Relaxed structures: TaNbCN

The amount of F in TaNbCN was varied, by putting it in place of one N atom in cells of 36 and 16 atoms. In each cell the atoms and the lattice relaxed.

F substituting for N in TaNbCN (P3m1), 11.1% F, relaxed in r2SCAN (VASP):
{"group": "R3m", "cell": {"a": 8.999, "c": 17.324}, "sites": [["C", "3a", 0, 0, 0.109], ["C", "3a", 0, 0, 0.4445], ["C", "3a", 0, 0, 0.7778], ["C", "18c", 0.0011, 0.3339, 0.1108], ["F", "3a", 0, 0, 0.9438], ["N", "3a", 0, 0, 0.2786], ["N", "3a", 0, 0, 0.6117], ["N", "18c", 0.0014, 0.3315, 0.9451], ["Nb", "9b", 0.1033, 0.5517, 0.5236], ["Nb", "9b", 0.1106, 0.2213, 0.1939], ["Nb", "9b", 0.111, 0.5555, 0.1937], ["Ta", "9b", 0.1026, 0.5513, 0.6986], ["Ta", "9b", 0.1107, 0.2214, 0.3619], ["Ta", "9b", 0.111, 0.222, 0.6947]]}

F substituting for N in TaNbCN (P3m1), 11.1% F, relaxed in PBEsol (Quantum ESPRESSO):
{"group": "R3m", "cell": {"a": 8.933, "c": 17.216}, "sites": [["C", "3a", 0, 0, 0.1112], ["C", "3a", 0, 0, 0.4427], ["C", "3a", 0, 0, 0.7779], ["C", "18c", 0.001, 0.3339, 0.4442], ["F", "3a", 0, 0, 0.2773], ["N", "3a", 0, 0, 0.6118], ["N", "3a", 0, 0, 0.9449], ["N", "18c", 0.0014, 0.3363, 0.9449], ["Nb", "9b", 0.1038, 0.5519, 0.8574], ["Nb", "9b", 0.1107, 0.2214, 0.5275], ["Nb", "9b", 0.111, 0.5555, 0.5273], ["Ta", "9b", 0.1034, 0.5517, 0.0314], ["Ta", "9b", 0.1108, 0.2215, 0.695], ["Ta", "9b", 0.1111, 0.5555, 0.6945]]}

F substituting for N in TaNbCN (P3m1), 25% F, relaxed in r2SCAN (VASP):
{"group": "P3m1", "cell": {"a": 5.999, "c": 5.828}, "sites": [["C", "1c", "2/3", "1/3", 0.0032], ["C", "3d", 0.1681, 0.3361, 0.0008], ["F", "1c", "2/3", "1/3", 0.5013], ["N", "3d", 0.1675, 0.335, 0.4977], ["Nb", "1a", 0, 0, 0.7507], ["Nb", "3d", 0.0086, 0.5043, 0.7601], ["Ta", "1a", 0, 0, 0.2501], ["Ta", "3d", 0.0104, 0.5052, 0.2396]]}

F substituting for N in TaNbCN (P3m1), 25% F, relaxed in PBEsol (Quantum ESPRESSO):
{"group": "P3m1", "cell": {"a": 5.956, "c": 5.788}, "sites": [["C", "1a", 0, 0, 0.0026], ["C", "3d", 0.5014, 0.0027, 0.0005], ["F", "1a", 0, 0, 0.501], ["N", "3d", 0.501, 0.002, 0.4982], ["Nb", "1b", "1/3", "2/3", 0.7502], ["Nb", "3d", 0.3416, 0.1708, 0.759], ["Ta", "1b", "1/3", "2/3", 0.2507], ["Ta", "3d", 0.343, 0.1715, 0.2409]]}
